CaCo4Ga8 (I4/mmm)

The starting structure is that of GdFe4Al8 (I4/mmm), with Fe replaced by Co, Al replaced by Ga, and Gd replaced by Ca.

Method
VASP relaxed the atoms and the lattice in PBE, with PBE PAW potentials (Ca_pv, Co, Ga_d), a 520 eV cutoff, Gaussian smearing of 0.1 eV and 6×6×6 k-points along the computed cell's own vectors. The spins are collinear and spin–orbit coupling is left out, so no moment has an orbital part. An atom's moment is the part within a sphere round it, so the atoms' moments needn't add up to the cell's.

Computing times, on virtual CPUs of a shared Intel Xeon server
Method | k-points | Work | Runs | Total CPU time
PBE (VASP) | 6×6×6 | 1 cell of 13 atoms, relaxed | 6 | 6 h
A total includes any relaxation, mostly from another method's geometry, and further runs for band edges, spin states, other properties or references, whose cells and meshes can differ.

The PBE formation energy is against the pure elements, each relaxed by the same method, and has no fitted corrections. In a test on known compounds, such values lay typically 0.05 eV per atom from measured enthalpies, and over 0.18 in one case of ten. It doesn't show whether the crystal is stable against other compounds.

Structure
The crystal is tetragonal, I4/mmm (No. 139), with a = 8.538 Å, c = 5.202 Å. These and the sites are of the conventional cell, and the computed one has 13 atoms.

Element | Site | Position | Spin moment in PBE (μB)
Ca | 2a | 0, 0, 0 | 0.00
Co | 8f | 1/4, 1/4, 1/4 | 0.00
Ga | 8i | 0, 0.3368, 0 | 0.00
Ga | 8j | 0, 0.2276, 1/2 | 0.00

Results
Property | Method and value
Net spin moment of the 13-atom cell | PBE gives 0.00 μB
Formation energy | PBE gives −0.292 eV/atom
Volume | PBE gives 14.58 Å³ per atom

In PBE the state given has no atom with a moment of 0.1 μB or more, and no gap or one of under 0.1 eV. Its spins started with sizes of 2.5 μB on Co. The crystal was first relaxed from a start with parallel spins, and two other patterns of signs were then tried at that geometry. Both ended with much the same moments as the first. An order that wasn't tried may lie lower. The relaxation kept the symmetry of the atoms and their starting spins. Any distortions of under 0.02 Å were then averaged out.